Relaxed structures: InSe

In a sheet of InSe, a fraction x of the In atoms was replaced by Ga. Every composition used one cell of 16 atoms with 8 of these sites, and the atoms and the in-plane lattice relaxed.

A sheet of InSe, relaxed in PBEsol (GPAW):
16
Lattice="7.9691 0 0 -3.9845 6.9014 0 0 0 18.3712" pbc="T T F"
Se 1.992 1.15 6.515
Se 5.977 1.15 6.515
Se 0 4.601 6.515
Se 3.985 4.601 6.515
In 0 2.3 7.803
In 3.985 2.3 7.803
In -1.992 5.751 7.803
In 1.992 5.751 7.803
In 0 2.3 10.569
In 3.985 2.3 10.569
In -1.992 5.751 10.569
In 1.992 5.751 10.569
Se 1.992 1.15 11.856
Se 5.977 1.15 11.856
Se 0 4.601 11.856
Se 3.985 4.601 11.856

A sheet of In3GaSe4, relaxed in PBEsol (GPAW):
16
Lattice="7.85 -0.0001 0 -3.9251 6.7984 0 0 0 18.237" pbc="T T F"
Se 3.962 4.554 6.434
Se 5.97 1.181 6.475
Se 1.881 1.14 6.573
Se -0.035 4.458 6.573
Ga -0.016 2.257 7.707
In 3.941 2.29 7.745
In 1.991 5.668 7.745
In -1.995 5.646 7.908
In -0.033 2.247 10.329
In 3.953 2.269 10.492
Ga -1.979 5.656 10.53
In 1.979 5.689 10.492
Se 1.928 1.059 11.664
Se -0.081 4.539 11.664
Se 5.925 1.154 11.803
Se 4.007 4.58 11.762

A sheet of In3Ga5Se8, relaxed in PBEsol (GPAW):
16
Lattice="7.6629 0 0 -3.8314 6.6501 0 0 0 18.0162" pbc="T T F"
Se 5.747 1.155 6.416
Se -0.067 4.433 6.537
Se 3.899 4.433 6.537
Se 1.916 1.075 6.561
Ga -0.035 2.215 7.618
Ga 3.866 2.215 7.618
Ga -1.916 5.528 7.78
In 1.916 5.579 7.838
In -0.029 2.187 10.209
In 3.861 2.187 10.209
Ga -1.916 5.554 10.26
Ga 1.916 5.581 10.429
Se 1.916 1.02 11.509
Se -0.033 4.491 11.485
Se 3.864 4.491 11.485
Se 5.747 1.059 11.64

A sheet of InGa7Se8, relaxed in PBEsol (GPAW):
16
Lattice="7.5651 0 0 -3.7826 6.5516 0 0 0 17.869" pbc="T T F"
Se 5.674 1.13 6.482
Se -0.033 4.349 6.482
Se 3.815 4.349 6.482
Se 1.891 1.092 6.591
Ga 1.891 5.46 7.555
Ga -0.02 2.195 7.722
Ga 3.802 2.195 7.722
Ga -1.891 5.437 7.722
In 1.891 5.46 10.117
Ga -0.032 2.202 10.178
Ga 3.814 2.202 10.178
Ga -1.891 5.423 10.178
Se 1.891 1.092 11.287
Se 5.674 1.169 11.418
Se -0.067 4.329 11.418
Se 3.85 4.329 11.418
